Computed properties of Mg2Al5In (C222)

This crystal was derived from TiIn3 (I4/mmm) by replacing Ti by Mg, then replacing 83.3% of the In by Al in an ordered pattern.

Method
We optimised the atoms and lattice with plane-wave r2SCAN in our DFT code, keeping the symmetry. For comparison we relaxed it with the hybrid HSE06 (our DFT code), PBEsol (our DFT code) and the machine-learned potential PET-OMat-S.

Computing times, on virtual CPUs of a shared AMD EPYC server
Method | k-points | One run
r2SCAN (our DFT code) | 9×9×8 | 1.7 min on 1 CPU
PBEsol (our DFT code) | 9×9×8 | 73 s on 1 CPU
r2SCAN+rVV10+SOC (our DFT code) | 9×9×8 | 1.8 min on 2 CPUs
TM (VASP) | 9×9×8 | not given
HSE06 (our DFT code) | 7×7×7 | 81 s on 4 CPUs
HSE12 (our DFT code) | 7×7×7 | 87 s on 4 CPUs
PET-OMat-S | n/a | under 1 s on 1 CPU
One run is the wall time to compute the 8-atom cell from scratch, at fixed geometry with those k-points, plus any analysis of its bands, orbitals and charges, which differs between methods.

HSE06 tends to make a metal's bands too wide and its moments too large, so a GGA is often nearer to measurement. The density of states is a broadened average over interpolated bands, and can be 20% or more from the value at the Fermi level itself. The k-mesh alone changes the proportions of a cell here by 1.2%, so axial ratios and single lattice constants are uncertain by about that much.

Structure
The crystal is orthorhombic (C222). Its primitive cell in extended XYZ format, in Å:
8
Lattice="-2.083 -2.083 4.2221 2.083 2.083 4.2221 -4.1841 4.1841 0" pbc="T T T"
Mg -0.002 0.002 0
Mg -2.09 2.09 4.222
Al -0.058 0.058 4.222
Al -2.034 2.034 0
Al -4.18 2.097 2.111
Al -0.005 2.088 2.111
Al -2.088 0.005 2.111
In -2.097 4.18 2.111

Properties
Formation energy (eV/atom): r2SCAN gives 0.044, HSE06 gives 0.033, PBEsol gives 0.029, PET-OMat-S gives 0.042
Volume per atom (Å³): r2SCAN gives 18.40, HSE06 gives 18.77, PBEsol gives 18.48, PET-OMat-S gives 19.09
Bulk modulus (GPa): HSE06 gives 63, PBEsol gives 64, PET-OMat-S gives 57
Density of states within 0.4 eV of E_F (states/eV per atom): r2SCAN gives 0.36, HSE06 gives 0.34, PBEsol gives 0.39

It has no band gap in r2SCAN. It has none in HSE06 or HSE12 either.

Stability
At 0 K, r2SCAN finds no imaginary vibration at the zone centre. In r2SCAN it is unstable against its elements.